Al5Sb4As (R-3m)

Al5Sb4As was modelled from In5P4As (R-3m; itself made from InP by substitution) by replacing In by Al, then replacing P by Sb.

How was it computed?
r2SCAN: meta-GGA DFT (our DFT code), gave the structure
PBEsol: plane-wave DFT (our DFT code), relaxed for itself
PET-OMAD-S: machine-learned potential, relaxed for itself

Computing times, on virtual CPUs of a shared AMD EPYC server
Method | k-points | One run
r2SCAN (our DFT code) | 10×10×10 | 2.9 min on 1 CPU
PBEsol (our DFT code) | 10×10×10 | 76 s on 1 CPU
LAK (VASP) | 10×10×10 | not given
TM (VASP) | 10×10×10 | not given
HSE12s (our DFT code) | 10×10×10 | 77 s on 16 CPUs
HSE06 (our DFT code) | 10×10×10 | 75 s on 16 CPUs
PET-OMAD-S | n/a | under 1 s on 1 CPU
One run is the wall time to compute the 10-atom cell from scratch, at fixed geometry with those k-points, plus any analysis of its bands, orbitals and charges, which differs between methods.

r2SCAN: This metal's shear constants change too much with the k-mesh or smearing to give. The density of states is a broadened average over interpolated bands, and can be 20% or more from the value at the Fermi level itself.

Where are the atoms?
data_Al5Sb4As
_symmetry_space_group_name_H-M 'R-3m'
_symmetry_Int_Tables_number 166
_cell_length_a 3.927
_cell_length_b 3.927
_cell_length_c 50.288
_cell_angle_alpha 90
_cell_angle_beta 90
_cell_angle_gamma 120
loop_
_atom_site_label
_atom_site_fract_x
_atom_site_fract_y
_atom_site_fract_z
Sb1 0 0 0.2009
Sb2 0 0 0.3976
As1 0 0 0
Al1 0 0 0.0978
Al2 0 0 0.5
Al3 0 0 0.3049

What is known of its stability?
At 0 K, PBEsol finds no imaginary vibration at the zone centre, though PET-OMAD-S finds a vibration that is very soft or unstable.

What does the calculation predict?
Property | r2SCAN | PBEsol | PET-OMAD-S
Formation energy (eV/atom) | −0.011 | −0.023 | −0.017
Volume per atom (Å³) | 22.39 | 21.99 | 21.93
Bulk modulus (GPa) | 70 | 71 | 66
Density of states at E_F (states/eV per atom) | 0.42 | 0.44 | n/a
Highest phonon at Γ (cm⁻¹) | n/a | 273 | 267

It has no band gap in r2SCAN. It has none in HSE12s or HSE06 either.